Relaxed structures: MnFe8Pt2Ni

In MnFe8Pt2Ni, every Pt atom was replaced by Co or Pd. Each began in the structure of MnFe8Pt2Ni, and the atoms and the lattice relaxed within its symmetry.

MnFe8Pt2Ni (Pmm2), spin-polarized, relaxed in HSE06 (doubtful):
{"group": "Pmm2", "cell": {"a": 3.754, "b": 3.814, "c": 11.206}, "sites": [["Fe", "1a", 0, 0, 0.1525], ["Fe", "1a", 0, 0, 0.5059], ["Fe", "1a", 0, 0, 0.8336], ["Fe", "1b", 0, 0.5, 0.3303], ["Fe", "1b", 0, 0.5, 0.6745], ["Fe", "1c", 0.5, 0, 0.336], ["Fe", "1c", 0.5, 0, 0.6707], ["Fe", "1c", 0.5, 0, 0.999], ["Mn", "1d", 0.5, 0.5, 0.8399], ["Ni", "1b", 0, 0.5, 0.9914], ["Pt", "1d", 0.5, 0.5, 0.161], ["Pt", "1d", 0.5, 0.5, 0.5053]]}

MnFe8Co2Ni (Pmm2), held on the lattice of MnFe8Pt2Ni, spin-polarized, relaxed in PBEsol (doubtful):
{"group": "Pmm2", "cell": {"a": 3.573, "b": 3.633, "c": 10.776}, "sites": [["Co", "1d", 0.5, 0.5, 0.1623], ["Co", "1d", 0.5, 0.5, 0.5032], ["Fe", "1a", 0, 0, 0.1598], ["Fe", "1a", 0, 0, 0.5057], ["Fe", "1a", 0, 0, 0.8316], ["Fe", "1b", 0, 0.5, 0.3343], ["Fe", "1b", 0, 0.5, 0.6702], ["Fe", "1c", 0.5, 0, 0.3318], ["Fe", "1c", 0.5, 0, 0.6716], ["Fe", "1c", 0.5, 0, 0.9988], ["Mn", "1d", 0.5, 0.5, 0.8341], ["Ni", "1b", 0, 0.5, 0.9967]]}
